Relaxed structures: AgCuIn4

Films of AgCuIn4 with (100) faces were cut to different thicknesses. Each has the bulk's composition, and bare surfaces. The in-plane lattice was held at the bulk's, and all atoms relaxed.

AgCuIn4 (I422), relaxed in PBE (GPAW):
{"group": "I422", "cell": {"a": 6.844, "c": 5.566}, "sites": [["Ag", "2b", 0, 0, 0.5], ["Cu", "2a", 0, 0, 0], ["In", "8j", 0.158, 0.342, 0.75]]}

The (100) surface of AgCuIn4 (I422), 6.9 Å film, relaxed in PBE (GPAW):
12
Lattice="6.8469 0 0 0 5.5624 0 0 0 18.6072" pbc="T T F"
In 1.245 1.628 6.489
In 5.602 3.934 6.489
Ag 3.423 0 7.578
Cu 3.423 2.781 7.95
In 5.742 1.399 8.583
In 1.105 4.164 8.583
In 2.318 1.383 10.024
In 4.529 4.18 10.024
Cu 0 0 10.657
Ag 0 2.781 11.029
In 4.668 1.153 12.118
In 2.179 4.409 12.118

The (100) surface of AgCuIn4 (I422), 10.3 Å film, relaxed in PBE (GPAW):
18
Lattice="6.8469 0 0 0 5.5624 0 0 0 22.0418" pbc="T T F"
In 1.261 1.804 6.615
In 5.586 3.758 6.615
Ag 3.423 0 7.512
Cu 3.423 2.781 7.967
In 5.736 1.278 8.661
In 1.111 4.284 8.661
In 2.286 1.352 10.015
In 4.561 4.211 10.015
Cu 0 0 11.021
Ag 0 2.781 11.021
In 4.561 1.352 12.027
In 2.286 4.211 12.027
In 1.111 1.278 13.38
In 5.736 4.284 13.38
Cu 3.423 2.781 14.075
Ag 3.423 0 14.53
In 5.586 1.804 15.427
In 1.261 3.758 15.427

The (100) surface of AgCuIn4 (I422), 13.7 Å film, relaxed in PBE (GPAW):
24
Lattice="6.8469 0 0 0 5.5624 0 0 0 25.4764" pbc="T T F"
In 1.275 1.782 6.491
In 5.572 3.78 6.491
Ag 3.423 0 7.498
Cu 3.423 2.781 7.885
In 5.772 1.306 8.625
In 1.075 4.256 8.625
In 2.289 1.352 9.933
In 4.558 4.21 9.933
Cu 0 0 10.998
Ag 0 2.781 11.028
In 4.513 1.39 12.07
In 2.334 4.173 12.07
In 1.09 1.392 13.406
In 5.757 4.171 13.406
Ag 3.423 0 14.449
Cu 3.423 2.781 14.479
In 5.713 1.429 15.543
In 1.134 4.134 15.543
In 2.348 1.475 16.851
In 4.499 4.088 16.851
Cu 0 0 17.592
Ag 0 2.781 17.979
In 4.698 0.999 18.986
In 2.149 4.563 18.986
